Relaxed structures: Ba2Ir2Al7Cd

In Ba2Ir2Al7Cd, every Ba atom was replaced by Ca or Sr. Each began in the structure of Ba2Ir2Al7Cd, and the atoms and the lattice relaxed within its symmetry.

Ca2Ir2Al7Cd (P2/m), relaxed in PBEsol:
{"group": "P2/m", "cell": {"a": 7.022, "b": 4.018, "c": 8.107, "beta": 92.82}, "sites": [["Al", "1a", 0, 0, 0], ["Al", "2n", 0.0323, 0.5, 0.7629], ["Al", "2n", 0.3095, 0.5, 0.0625], ["Al", "2n", 0.3191, 0.5, 0.4202], ["Ca", "2m", 0.3766, 0, 0.7543], ["Cd", "1c", 0, 0, 0.5], ["Ir", "2m", 0.2073, 0, 0.2405]]}

Ca2Ir2Al7Cd (P2/m), relaxed in HSE06:
{"group": "P2/m", "cell": {"a": 7.061, "b": 4.051, "c": 8.157, "beta": 93.23}, "sites": [["Al", "1a", 0, 0, 0], ["Al", "2n", 0.0277, 0.5, 0.7673], ["Al", "2n", 0.3085, 0.5, 0.0636], ["Al", "2n", 0.3205, 0.5, 0.415], ["Ca", "2m", 0.3767, 0, 0.7551], ["Cd", "1c", 0, 0, 0.5], ["Ir", "2m", 0.2053, 0, 0.2399]]}

Sr2Ir2Al7Cd (P2/m), relaxed in PBEsol:
{"group": "P2/m", "cell": {"a": 7.292, "b": 4.079, "c": 8.104, "beta": 93.15}, "sites": [["Al", "1a", 0, 0, 0], ["Al", "2n", 0.0287, 0.5, 0.7627], ["Al", "2n", 0.2962, 0.5, 0.0656], ["Al", "2n", 0.3115, 0.5, 0.418], ["Cd", "1c", 0, 0, 0.5], ["Ir", "2m", 0.2006, 0, 0.241], ["Sr", "2m", 0.3763, 0, 0.7549]]}

Sr2Ir2Al7Cd (P2/m), relaxed in HSE06:
{"group": "P2/m", "cell": {"a": 7.341, "b": 4.107, "c": 8.172, "beta": 93.74}, "sites": [["Al", "1a", 0, 0, 0], ["Al", "2n", 0.0253, 0.5, 0.7675], ["Al", "2n", 0.2937, 0.5, 0.0667], ["Al", "2n", 0.3114, 0.5, 0.4124], ["Cd", "1c", 0, 0, 0.5], ["Ir", "2m", 0.1978, 0, 0.2409], ["Sr", "2m", 0.3772, 0, 0.7557]]}

Ca2Ir2Al7Cd (P2/m), held on the lattice of Ba2Ir2Al7Cd, relaxed in r2SCAN:
{"group": "P2/m", "cell": {"a": 7.911, "b": 4.139, "c": 8.224, "beta": 94.11}, "sites": [["Al", "1a", 0, 0, 0], ["Al", "2n", 0.0264, 0.5, 0.7705], ["Al", "2n", 0.2715, 0.5, 0.064], ["Al", "2n", 0.3019, 0.5, 0.4069], ["Ca", "2m", 0.4021, 0, 0.7514], ["Cd", "1c", 0, 0, 0.5], ["Ir", "2m", 0.1941, 0, 0.2427]]}

Ca2Ir2Al7Cd (P2/m), held on the lattice of Ba2Ir2Al7Cd, relaxed in PBEsol:
{"group": "P2/m", "cell": {"a": 7.704, "b": 4.112, "c": 8.137, "beta": 93.64}, "sites": [["Al", "1a", 0, 0, 0], ["Al", "2n", 0.0266, 0.5, 0.7646], ["Al", "2n", 0.2861, 0.5, 0.0644], ["Al", "2n", 0.3119, 0.5, 0.4134], ["Ca", "2m", 0.3931, 0, 0.7542], ["Cd", "1c", 0, 0, 0.5], ["Ir", "2m", 0.2002, 0, 0.2421]]}

Ca2Ir2Al7Cd (P2/m), held on the lattice of Ba2Ir2Al7Cd, relaxed in HSE06:
{"group": "P2/m", "cell": {"a": 7.822, "b": 4.136, "c": 8.212, "beta": 93.7}, "sites": [["Al", "1a", 0, 0, 0], ["Al", "2n", 0.024, 0.5, 0.7697], ["Al", "2n", 0.281, 0.5, 0.0645], ["Al", "2n", 0.3053, 0.5, 0.407], ["Ca", "2m", 0.3988, 0, 0.7529], ["Cd", "1c", 0, 0, 0.5], ["Ir", "2m", 0.1953, 0, 0.2405]]}
